Magnetic moments of Cs6VSiF14 (Cmmm)

The starting structure is that of Rb2KSiF7 (Cmmm), with the Si on one of its sites replaced by V, K replaced by Cs, and Rb replaced by Cs.

Method
VASP relaxed the atoms and the lattice in PBE+U, with PBE PAW potentials (F, Si, V_pv, Cs_sv), a 520 eV cutoff, Gaussian smearing of 0.05 eV, U = 3.25 eV on V d and 3×3×4 k-points along the computed cell's own vectors. r2SCAN was run once at that geometry, with no U, from the same starting spins. The spins are collinear and spin–orbit coupling is left out, so no moment has an orbital part. An atom's moment is the part within a sphere round it, so the atoms' moments needn't add up to the cell's. In a test, such moments on V to Ni lay typically 0.2 to 0.4 μB from measured ordered moments.

Computing times, on virtual CPUs of a shared Intel Xeon server
Method | k-points | Work | Runs | Total CPU time
PBE+U (VASP) | 3×3×4 | 1 cell of 22 atoms, relaxed | 3 | 98 min
r2SCAN (VASP) | 3×3×4 | 1 cell of 22 atoms, fixed geometry | 1 | 93 min
A total includes any relaxation, mostly from another method's geometry, and further runs for band edges, spin states, other properties or references, whose cells and meshes can differ.

The PBE+U formation energy is against the pure elements, each relaxed by the same method but with no U on V. It includes the fitted corrections of Wang et al. (2021) that the Materials Project uses: −0.462 eV for each F and −1.700 eV for each V. In a test on known compounds, such values lay typically 0.05 eV per atom from measured enthalpies, and over 0.18 in one case of ten. It doesn't show whether the crystal is stable against other compounds.

Structure
The crystal is orthorhombic (Cmmm). Its 22-atom cell in JSON:
{"lattice_angstrom": [[6.0703, -6.062, 0.0], [6.0703, 6.062, 0.0], [0.0, 0.0, 6.2675]], "species": ["F", "F", "F", "F", "F", "F", "F", "F", "F", "F", "F", "F", "F", "F", "Si", "V", "Cs", "Cs", "Cs", "Cs", "Cs", "Cs"], "fractional": [[0.8898, 0.1102, 0.7896], [0.1102, 0.8898, 0.7896], [0.4, 0.4, 0.8042], [0.6, 0.6, 0.8042], [0.1102, 0.8898, 0.2104], [0.8898, 0.1102, 0.2104], [0.6, 0.6, 0.1958], [0.4, 0.4, 0.1958], [0.6421, 0.3579, 0.0], [0.3579, 0.6421, 0.0], [0.1563, 0.1563, 0.0], [0.8437, 0.8437, 0.0], [0.0, 0.5, 0.5], [0.5, 0.0, 0.5], [0.5, 0.5, 0.0], [0.0, 0.0, 0.0], [0.1993, 0.1993, 0.5], [0.8007, 0.8007, 0.5], [0.0, 0.5, 0.0], [0.5, 0.0, 0.0], [0.6907, 0.3093, 0.5], [0.3093, 0.6907, 0.5]]}

Spin moments in μB, in the same order of atoms:
PBE+U: −0.01 −0.01 0.00 0.00 −0.01 −0.01 0.00 0.00 0.00 0.00 0.01 0.01 0.00 0.00 0.00 0.98 0.00 0.00 0.00 0.00 0.00 0.00
r2SCAN: −0.01 −0.01 0.00 0.00 −0.01 −0.01 0.00 0.00 0.00 0.00 0.01 0.01 0.00 0.00 0.00 0.96 0.00 0.00 0.00 0.00 0.00 0.00

Results
Net spin moment of the 22-atom cell: PBE+U gives 1.00 μB, r2SCAN gives 1.00 μB
Formation energy: PBE+U gives −3.246 eV/atom
Volume: PBE+U gives 20.97 Å³ per atom

In PBE+U the state given has parallel spins, and a gap at the computed k-points. Its spins started with sizes of 3 μB on V. The crystal was relaxed from a start with parallel spins. No other order was tried, so the true one is left open. The relaxation kept the symmetry of the atoms and their starting spins. Any distortions of under 0.02 Å were then averaged out.